Relaxed structures: ScCoTeSe

In ScCoTeSe, every Sc atom was replaced by Al, Y, In or Lu. Each began in the structure of ScCoTeSe, and the atoms and the lattice relaxed within its symmetry.

ScCoTeSe (P3m1), relaxed in LDA (VASP):
{"group": "P3m1", "cell": {"a": 3.684, "c": 6.116}, "sites": [["Co", "1a", 0, 0, 0.985], ["Sc", "1a", 0, 0, 0.5217], ["Se", "1c", "2/3", "1/3", 0.788], ["Te", "1b", "1/3", "2/3", 0.2053]]}

LuCoTeSe (P3m1), held on the lattice of ScCoTeSe, relaxed in LDA (VASP):
{"group": "P3m1", "cell": {"a": 3.684, "c": 6.115}, "sites": [["Co", "1a", 0, 0, 0.9862], ["Lu", "1a", 0, 0, 0.5198], ["Se", "1c", "2/3", "1/3", 0.7965], ["Te", "1b", "1/3", "2/3", 0.1975]]}
